Relaxed structures: LiCa4B3N6

In LiCa4B3N6, every B atom was replaced by Al, P or Ga. Each began in the structure of LiCa4B3N6, and the atoms and the lattice relaxed within its symmetry.

LiCa4B3N6 (Im-3m), relaxed in SCAN+rVV10 (VASP):
{"group": "Im-3m", "cell": {"a": 7.071}, "sites": [["B", "6b", 0, 0, 0.5], ["Ca", "8c", 0.25, 0.25, 0.25], ["Li", "2a", 0, 0, 0], ["N", "12e", 0, 0, 0.3119]]}

LiCa4B3N6 (Im-3m), relaxed in SCAN (VASP):
{"group": "Im-3m", "cell": {"a": 7.071}, "sites": [["B", "6b", 0, 0, 0.5], ["Ca", "8c", 0.25, 0.25, 0.25], ["Li", "2a", 0, 0, 0], ["N", "12e", 0, 0, 0.312]]}

LiCa4Al3N6 (Im-3m), unstable to distortion according to a learned potential, relaxed in PBEsol (our DFT code):
{"group": "Im-3m", "cell": {"a": 7.577}, "sites": [["Al", "6b", 0, 0, 0.5], ["Ca", "8c", 0.25, 0.25, 0.25], ["Li", "2a", 0, 0, 0], ["N", "12e", 0, 0, 0.2748]]}

LiCa4Al3N6 (Im-3m), unstable to distortion according to a learned potential, relaxed in SCAN+rVV10 (VASP):
{"group": "Im-3m", "cell": {"a": 7.613}, "sites": [["Al", "6b", 0, 0, 0.5], ["Ca", "8c", 0.25, 0.25, 0.25], ["Li", "2a", 0, 0, 0], ["N", "12e", 0, 0, 0.2767]]}

LiCa4Al3N6 (Im-3m), unstable to distortion according to a learned potential, relaxed in SCAN (VASP):
{"group": "Im-3m", "cell": {"a": 7.619}, "sites": [["Al", "6b", 0, 0, 0.5], ["Ca", "8c", 0.25, 0.25, 0.25], ["Li", "2a", 0, 0, 0], ["N", "12e", 0, 0, 0.277]]}

LiCa4Al3N6 (Im-3m), unstable to distortion according to a learned potential, relaxed in HSE06 (our DFT code):
{"group": "Im-3m", "cell": {"a": 7.647}, "sites": [["Al", "6b", 0, 0, 0.5], ["Ca", "8c", 0.25, 0.25, 0.25], ["Li", "2a", 0, 0, 0], ["N", "12e", 0, 0, 0.2787]]}

LiCa4P3N6 (Im-3m), unstable to distortion according to a learned potential, relaxed in PBEsol (our DFT code):
{"group": "Im-3m", "cell": {"a": 7.38}, "sites": [["Ca", "8c", 0.25, 0.25, 0.25], ["Li", "2a", 0, 0, 0], ["N", "12e", 0, 0, 0.2866], ["P", "6b", 0, 0, 0.5]]}

LiCa4P3N6 (Im-3m), unstable to distortion according to a learned potential, relaxed in SCAN+rVV10 (VASP):
{"group": "Im-3m", "cell": {"a": 7.413}, "sites": [["Ca", "8c", 0.25, 0.25, 0.25], ["Li", "2a", 0, 0, 0], ["N", "12e", 0, 0, 0.2894], ["P", "6b", 0, 0, 0.5]]}

LiCa4P3N6 (Im-3m), unstable to distortion according to a learned potential, relaxed in SCAN (VASP):
{"group": "Im-3m", "cell": {"a": 7.422}, "sites": [["Ca", "8c", 0.25, 0.25, 0.25], ["Li", "2a", 0, 0, 0], ["N", "12e", 0, 0, 0.2898], ["P", "6b", 0, 0, 0.5]]}

LiCa4P3N6 (Im-3m), unstable to distortion according to a learned potential, relaxed in HSE06 (our DFT code):
{"group": "Im-3m", "cell": {"a": 7.472}, "sites": [["Ca", "8c", 0.25, 0.25, 0.25], ["Li", "2a", 0, 0, 0], ["N", "12e", 0, 0, 0.292], ["P", "6b", 0, 0, 0.5]]}

LiCa4Ga3N6 (Im-3m), unstable to distortion according to a learned potential, relaxed in PBEsol (our DFT code):
{"group": "Im-3m", "cell": {"a": 7.592}, "sites": [["Ca", "8c", 0.25, 0.25, 0.25], ["Ga", "6b", 0, 0, 0.5], ["Li", "2a", 0, 0, 0], ["N", "12e", 0, 0, 0.2737]]}

LiCa4Ga3N6 (Im-3m), unstable to distortion according to a learned potential, relaxed in LDA (VASP):
{"group": "Im-3m", "cell": {"a": 7.491}, "sites": [["Ca", "8c", 0.25, 0.25, 0.25], ["Ga", "6b", 0, 0, 0.5], ["Li", "2a", 0, 0, 0], ["N", "12e", 0, 0, 0.2726]]}

LiCa4Ga3N6 (Im-3m), unstable to distortion according to a learned potential, relaxed in SCAN+rVV10 (VASP):
{"group": "Im-3m", "cell": {"a": 7.631}, "sites": [["Ca", "8c", 0.25, 0.25, 0.25], ["Ga", "6b", 0, 0, 0.5], ["Li", "2a", 0, 0, 0], ["N", "12e", 0, 0, 0.2749]]}

LiCa4Ga3N6 (Im-3m), unstable to distortion according to a learned potential, relaxed in SCAN (VASP):
{"group": "Im-3m", "cell": {"a": 7.645}, "sites": [["Ca", "8c", 0.25, 0.25, 0.25], ["Ga", "6b", 0, 0, 0.5], ["Li", "2a", 0, 0, 0], ["N", "12e", 0, 0, 0.2753]]}

LiCa4Ga3N6 (Im-3m), unstable to distortion according to a learned potential, relaxed in SOGGA11-X (VASP):
{"group": "Im-3m", "cell": {"a": 7.697}, "sites": [["Ca", "8c", 0.25, 0.25, 0.25], ["Ga", "6b", 0, 0, 0.5], ["Li", "2a", 0, 0, 0], ["N", "12e", 0, 0, 0.2783]]}

LiCa4Ga3N6 (Im-3m), unstable to distortion according to a learned potential, relaxed in HSE06 (our DFT code):
{"group": "Im-3m", "cell": {"a": 7.671}, "sites": [["Ca", "8c", 0.25, 0.25, 0.25], ["Ga", "6b", 0, 0, 0.5], ["Li", "2a", 0, 0, 0], ["N", "12e", 0, 0, 0.2769]]}

LiCa4P3N6 (Im-3m), held on the lattice of LiCa4B3N6, relaxed in r2SCAN (our DFT code):
{"group": "Im-3m", "cell": {"a": 7.085}, "sites": [["Ca", "8c", 0.25, 0.25, 0.25], ["Li", "2a", 0, 0, 0], ["N", "12e", 0, 0, 0.2813], ["P", "6b", 0, 0, 0.5]]}

LiCa4P3N6 (Im-3m), held on the lattice of LiCa4B3N6, relaxed in PBEsol (our DFT code):
{"group": "Im-3m", "cell": {"a": 7.038}, "sites": [["Ca", "8c", 0.25, 0.25, 0.25], ["Li", "2a", 0, 0, 0], ["N", "12e", 0, 0, 0.2783], ["P", "6b", 0, 0, 0.5]]}

LiCa4P3N6 (Im-3m), held on the lattice of LiCa4B3N6, relaxed in SCAN+rVV10 (VASP):
{"group": "Im-3m", "cell": {"a": 7.071}, "sites": [["Ca", "8c", 0.25, 0.25, 0.25], ["Li", "2a", 0, 0, 0], ["N", "12e", 0, 0, 0.2816], ["P", "6b", 0, 0, 0.5]]}

LiCa4P3N6 (Im-3m), held on the lattice of LiCa4B3N6, relaxed in SCAN (VASP):
{"group": "Im-3m", "cell": {"a": 7.071}, "sites": [["Ca", "8c", 0.25, 0.25, 0.25], ["Li", "2a", 0, 0, 0], ["N", "12e", 0, 0, 0.2819], ["P", "6b", 0, 0, 0.5]]}

LiCa4P3N6 (Im-3m), held on the lattice of LiCa4B3N6, relaxed in HSE06 (our DFT code):
{"group": "Im-3m", "cell": {"a": 7.092}, "sites": [["Ca", "8c", 0.25, 0.25, 0.25], ["Li", "2a", 0, 0, 0], ["N", "12e", 0, 0, 0.2833], ["P", "6b", 0, 0, 0.5]]}
